Computed properties of La2Nb2O5S2 (I4/mmm)

The starting structure is a calculated one from the Alexandria database (agm002229557).

Method
We optimised the atoms and lattice with plane-wave r2SCAN in our DFT code, keeping the symmetry. For comparison we relaxed it with PBEsol (our DFT code), the machine-learned potential SevenNet-0 and the hybrid HSE06 (our DFT code).

Computing times, on virtual CPUs of a shared AMD EPYC server
Method | k-points | One run
r2SCAN (our DFT code) | 8×8×8 | 73 s on 1 CPU
r2SCAN (VASP) | 8×8×8 | not given
PBEsol (our DFT code) | 8×8×8 | 52 s on 1 CPU
v2-sregTM (VASP) | 8×8×8 | not given
r2SCAN+D3(BJ)-ATM (our DFT code) | 8×8×8 | 81 s on 2 CPUs
HSE06 (our DFT code) | 8×8×8 | 46 s on 12 CPUs
SevenNet-0 | n/a | under 1 s on 1 CPU
PBEsol+DMFT (w2dynamics) | 8×8×8 | not given
One run is the wall time to compute the 11-atom cell from scratch, at fixed geometry with those k-points, plus any analysis of its bands, orbitals and charges, which differs between methods. DMFT's k-points and times are for primitive cells, which can have fewer atoms, and one run covers its bands and all the iterations of its loop.

The formation energy's elemental references include the S8 molecule. HSE06 tends to make a metal's bands too wide and its moments too large, so a GGA is often nearer to measurement. The density of states is a broadened average over interpolated bands, and can be 20% or more from the value at the Fermi level itself.

Properties
Property | r2SCAN | PBEsol | SevenNet-0 | HSE06
Formation energy (eV/atom) | −2.877 | −2.701 | −2.615 | −2.720
Bulk modulus (GPa) | n/a | 139 | 114 | n/a
Density of states within 0.4 eV of E_F (states/eV per atom) | 0.36 | 0.35 | n/a | 0.29
Shear modulus (GPa) | n/a | 60 | 38 | n/a

Stability
At 0 K, PBEsol finds no imaginary vibration at the zone centre, though HSE06 finds it unstable, with imaginary vibration at the zone centre (down to 262i cm⁻¹).

Structure
data_La2Nb2O5S2
_symmetry_space_group_name_H-M 'I4/mmm'
_symmetry_Int_Tables_number 139
_cell_length_a 4.069
_cell_length_b 4.069
_cell_length_c 22.688
_cell_angle_alpha 90
_cell_angle_beta 90
_cell_angle_gamma 90
loop_
_atom_site_label
_atom_site_fract_x
_atom_site_fract_y
_atom_site_fract_z
O1 0 0 0
O2 0 0.5 0.0936
S1 0 0 0.2015
Nb1 0 0 0.0831
La1 0 0 0.3358